Relaxed structures: PbAl2TiO6

Hydrostatic pressure was applied to PbAl2TiO6. The atoms and the lattice relaxed at each pressure.

PbAl2TiO6 (I-42m), unstable to distortion according to a learned potential, relaxed in PBE (Quantum ESPRESSO):
{"group": "I-42m", "cell": {"a": 5.323, "c": 7.375}, "sites": [["Al", "4d", 0, 0.5, 0.25], ["O", "4c", 0, 0.5, 0], ["O", "8i", 0.1721, 0.1721, 0.794], ["Pb", "2b", 0, 0, 0.5], ["Ti", "2a", 0, 0, 0]]}

PbAl2TiO6 (I-42m), at 5 GPa, relaxed in PBE (Quantum ESPRESSO):
{"group": "I-42m", "cell": {"a": 5.24, "c": 7.379}, "sites": [["Al", "4d", 0, 0.5, 0.25], ["O", "4c", 0, 0.5, 0], ["O", "8i", 0.173, 0.173, 0.7929], ["Pb", "2b", 0, 0, 0.5], ["Ti", "2a", 0, 0, 0]]}

PbAl2TiO6 (I-42m), at 10 GPa, relaxed in PBE (Quantum ESPRESSO):
{"group": "I-42m", "cell": {"a": 5.176, "c": 7.37}, "sites": [["Al", "4d", 0, 0.5, 0.25], ["O", "4c", 0, 0.5, 0], ["O", "8i", 0.1737, 0.1737, 0.792], ["Pb", "2b", 0, 0, 0.5], ["Ti", "2a", 0, 0, 0]]}

PbAl2TiO6 (I-42m), at 15 GPa, relaxed in PBE (Quantum ESPRESSO):
{"group": "I-42m", "cell": {"a": 5.122, "c": 7.354}, "sites": [["Al", "4d", 0, 0.5, 0.25], ["O", "4c", 0, 0.5, 0], ["O", "8i", 0.1741, 0.1741, 0.7913], ["Pb", "2b", 0, 0, 0.5], ["Ti", "2a", 0, 0, 0]]}

PbAl2TiO6 (I-42m), at 20 GPa, relaxed in PBE (Quantum ESPRESSO):
{"group": "I-42m", "cell": {"a": 5.076, "c": 7.335}, "sites": [["Al", "4d", 0, 0.5, 0.25], ["O", "4c", 0, 0.5, 0], ["O", "8i", 0.1745, 0.1745, 0.7907], ["Pb", "2b", 0, 0, 0.5], ["Ti", "2a", 0, 0, 0]]}
